Relaxed structures: LiPdGa2

In LiPdGa2, one Ga atom in 16 was replaced by Ge or Pb. All runs used one cell of 32 atoms, in which the atoms and the lattice relaxed.

Ge substituting for Ga in LiPdGa2 (Fm-3m), 1 in 16, relaxed in PBE (GPAW):
{"group": "F-43m", "cell": {"a": 12.391}, "sites": [["Ga", "4b", 0, 0, 0.5], ["Ga", "4c", 0.25, 0.25, 0.25], ["Ga", "4d", 0.25, 0.25, 0.75], ["Ga", "24f", 0, 0, 0.2521], ["Ga", "24g", 0.0002, 0.25, 0.75], ["Ge", "4a", 0, 0, 0], ["Li", "16e", 0.1248, 0.1248, 0.8752], ["Li", "16e", 0.1256, 0.1256, 0.3744], ["Pd", "16e", 0.1254, 0.1254, 0.1254], ["Pd", "16e", 0.1257, 0.1257, 0.6257]]}

Pb substituting for Ga in LiPdGa2 (Fm-3m), 1 in 16, relaxed in PBE (GPAW):
{"group": "F-43m", "cell": {"a": 12.503}, "sites": [["Ga", "4b", 0, 0, 0.5], ["Ga", "4c", 0.25, 0.25, 0.25], ["Ga", "4d", 0.25, 0.25, 0.75], ["Ga", "24f", 0, 0, 0.2547], ["Ga", "24g", 0.0003, 0.25, 0.25], ["Li", "16e", 0.1263, 0.1263, 0.3737], ["Li", "16e", 0.1294, 0.1294, 0.8706], ["Pb", "4a", 0, 0, 0], ["Pd", "16e", 0.1266, 0.1266, 0.6266], ["Pd", "16e", 0.131, 0.131, 0.131]]}
